Relaxed structures: WMoS3Te

One point defect at a time was put into WMoS3Te: Te-on-Mo antisite; S-on-Te antisite; Mo-on-W antisite. The perfect cell has 24 atoms. Its lattice was held, and the atoms relaxed.

WMoS3Te (P3m1), relaxed in optB88-vdW (CP2K):
{"group": "P3m1", "cell": {"a": 3.299, "c": 12.972}, "sites": [["Mo", "1c", "2/3", "1/3", 0.7702], ["S", "1a", 0, 0, 0.8872], ["S", "1c", "2/3", "1/3", 0.1223], ["S", "1c", "2/3", "1/3", 0.3605], ["Te", "1a", 0, 0, 0.6182], ["W", "1a", 0, 0, 0.2415]]}

A neutral Te-on-Mo antisite in WMoS3Te (P3m1), 24-atom cell, relaxed in r2SCAN+D3(BJ) (VASP):
{"group": "P3m1", "cell": {"a": 6.505, "c": 12.819}, "sites": [["Mo", "3d", 0.5006, 0.0013, 0.766], ["S", "1a", 0, 0, 0.1213], ["S", "1a", 0, 0, 0.3601], ["S", "1b", "1/3", "2/3", 0.8792], ["S", "3d", 0.0011, 0.5006, 0.1218], ["S", "3d", 0.3733, 0.1867, 0.8976], ["S", "3d", 0.5, 0, 0.3606], ["Te", "1a", 0, 0, 0.8053], ["Te", "1b", "1/3", "2/3", 0.6175], ["Te", "3d", 0.343, 0.1715, 0.6048], ["W", "1b", "1/3", "2/3", 0.2415], ["W", "3d", 0.3335, 0.1668, 0.2409]]}

A neutral Te-on-Mo antisite in WMoS3Te (P3m1), 24-atom cell, relaxed in rev-vdW-DF2 (VASP):
{"group": "P3m1", "cell": {"a": 6.506, "c": 12.81}, "sites": [["Mo", "3d", 0.3312, 0.1656, 0.7663], ["S", "1b", "1/3", "2/3", 0.1201], ["S", "1b", "1/3", "2/3", 0.3616], ["S", "1c", "2/3", "1/3", 0.8807], ["S", "3d", 0.1456, 0.2912, 0.8991], ["S", "3d", 0.3332, 0.1666, 0.3622], ["S", "3d", 0.3346, 0.1673, 0.1207], ["Te", "1b", "1/3", "2/3", 0.8024], ["Te", "1c", "2/3", "1/3", 0.616], ["Te", "3d", 0.1623, 0.3245, 0.6029], ["W", "1c", "2/3", "1/3", 0.2419], ["W", "3d", 0.1665, 0.3331, 0.2412]]}

A neutral Te-on-Mo antisite in WMoS3Te (P3m1), 24-atom cell, relaxed in optB88-vdW (CP2K):
{"group": "P3m1", "cell": {"a": 6.599, "c": 12.972}, "sites": [["Mo", "3d", 0.3302, 0.1651, 0.767], ["S", "1b", "1/3", "2/3", 0.1211], ["S", "1b", "1/3", "2/3", 0.3587], ["S", "1c", "2/3", "1/3", 0.8802], ["S", "3d", 0.1445, 0.289, 0.8999], ["S", "3d", 0.3333, 0.1666, 0.3594], ["S", "3d", 0.3346, 0.1673, 0.1217], ["Te", "1b", "1/3", "2/3", 0.8058], ["Te", "1c", "2/3", "1/3", 0.6177], ["Te", "3d", 0.1626, 0.3252, 0.6037], ["W", "1c", "2/3", "1/3", 0.2409], ["W", "3d", 0.1665, 0.333, 0.2402]]}

A neutral S-on-Te antisite in WMoS3Te (P3m1), 24-atom cell, relaxed in r2SCAN+D3(BJ) (VASP):
{"group": "P3m1", "cell": {"a": 6.505, "c": 12.819}, "sites": [["Mo", "1c", "2/3", "1/3", 0.7665], ["Mo", "3d", 0.1632, 0.3265, 0.766], ["S", "1a", 0, 0, 0.6468], ["S", "1a", 0, 0, 0.8875], ["S", "1c", "2/3", "1/3", 0.1227], ["S", "1c", "2/3", "1/3", 0.3619], ["S", "3d", 0.001, 0.5005, 0.8821], ["S", "3d", 0.1663, 0.3325, 0.3621], ["S", "3d", 0.1668, 0.3336, 0.1226], ["Te", "3d", 0.5, 0, 0.6155], ["W", "1a", 0, 0, 0.2422], ["W", "3d", 0.0002, 0.5001, 0.2425]]}

A neutral S-on-Te antisite in WMoS3Te (P3m1), 24-atom cell, relaxed in rev-vdW-DF2 (VASP):
{"group": "P3m1", "cell": {"a": 6.506, "c": 12.81}, "sites": [["Mo", "1c", "2/3", "1/3", 0.7667], ["Mo", "3d", 0.1633, 0.3266, 0.766], ["S", "1a", 0, 0, 0.6455], ["S", "1a", 0, 0, 0.8885], ["S", "1c", "2/3", "1/3", 0.1215], ["S", "1c", "2/3", "1/3", 0.3632], ["S", "3d", 0.001, 0.5005, 0.8834], ["S", "3d", 0.1662, 0.3324, 0.3635], ["S", "3d", 0.1668, 0.3337, 0.1214], ["Te", "3d", 0.5, 0.0001, 0.6139], ["W", "1a", 0, 0, 0.2422], ["W", "3d", 0.0002, 0.5001, 0.2426]]}

A neutral S-on-Te antisite in WMoS3Te (P3m1), 24-atom cell, relaxed in optB88-vdW (CP2K):
{"group": "P3m1", "cell": {"a": 6.599, "c": 12.972}, "sites": [["Mo", "1c", "2/3", "1/3", 0.7676], ["Mo", "3d", 0.1632, 0.3264, 0.7672], ["S", "1a", 0, 0, 0.6483], ["S", "1a", 0, 0, 0.8892], ["S", "1c", "2/3", "1/3", 0.1223], ["S", "1c", "2/3", "1/3", 0.3603], ["S", "3d", 0.0008, 0.5004, 0.8835], ["S", "3d", 0.1663, 0.3326, 0.3606], ["S", "3d", 0.1668, 0.3336, 0.1223], ["Te", "3d", 0, 0.5, 0.6152], ["W", "1a", 0, 0, 0.2412], ["W", "3d", 0.0002, 0.5001, 0.2415]]}

A neutral Mo-on-W antisite in WMoS3Te (P3m1), 24-atom cell, relaxed in r2SCAN+D3(BJ) (VASP):
{"group": "P3m1", "cell": {"a": 6.505, "c": 12.819}, "sites": [["Mo", "1a", 0, 0, 0.2428], ["Mo", "1c", "2/3", "1/3", 0.7689], ["Mo", "3d", 0.1667, 0.3333, 0.7689], ["S", "1a", 0, 0, 0.8856], ["S", "1c", "2/3", "1/3", 0.1231], ["S", "1c", "2/3", "1/3", 0.3618], ["S", "3d", 0, 0.5, 0.8856], ["S", "3d", 0.1671, 0.3342, 0.1229], ["S", "3d", 0.1672, 0.3343, 0.3621], ["Te", "1a", 0, 0, 0.618], ["Te", "3d", 0.5, 0, 0.618], ["W", "3d", 0.0015, 0.5007, 0.2425]]}

A neutral Mo-on-W antisite in WMoS3Te (P3m1), 24-atom cell, relaxed in rev-vdW-DF2 (VASP):
{"group": "P3m1", "cell": {"a": 6.506, "c": 12.81}, "sites": [["Mo", "1a", 0, 0, 0.2429], ["Mo", "1c", "2/3", "1/3", 0.7689], ["Mo", "3d", 0.1667, 0.3333, 0.7689], ["S", "1a", 0, 0, 0.8868], ["S", "1c", "2/3", "1/3", 0.1219], ["S", "1c", "2/3", "1/3", 0.3633], ["S", "3d", 0.0001, 0.5, 0.8868], ["S", "3d", 0.1669, 0.3339, 0.1218], ["S", "3d", 0.167, 0.334, 0.3635], ["Te", "1a", 0, 0, 0.6163], ["Te", "3d", 0.5, 0, 0.6163], ["W", "3d", 0.0013, 0.5006, 0.2427]]}

A neutral Mo-on-W antisite in WMoS3Te (P3m1), 24-atom cell, relaxed in optB88-vdW (CP2K):
{"group": "P3m1", "cell": {"a": 6.599, "c": 12.972}, "sites": [["Mo", "1a", 0, 0, 0.2416], ["Mo", "1c", "2/3", "1/3", 0.7703], ["Mo", "3d", 0.1666, 0.3333, 0.7703], ["S", "1a", 0, 0, 0.8873], ["S", "1c", "2/3", "1/3", 0.1226], ["S", "1c", "2/3", "1/3", 0.36], ["S", "3d", 0, 0.5, 0.8873], ["S", "3d", 0.1677, 0.3354, 0.122], ["S", "3d", 0.1678, 0.3355, 0.3607], ["Te", "1a", 0, 0, 0.6182], ["Te", "3d", 0.5, 0, 0.6183], ["W", "3d", 0.0017, 0.5008, 0.2414]]}
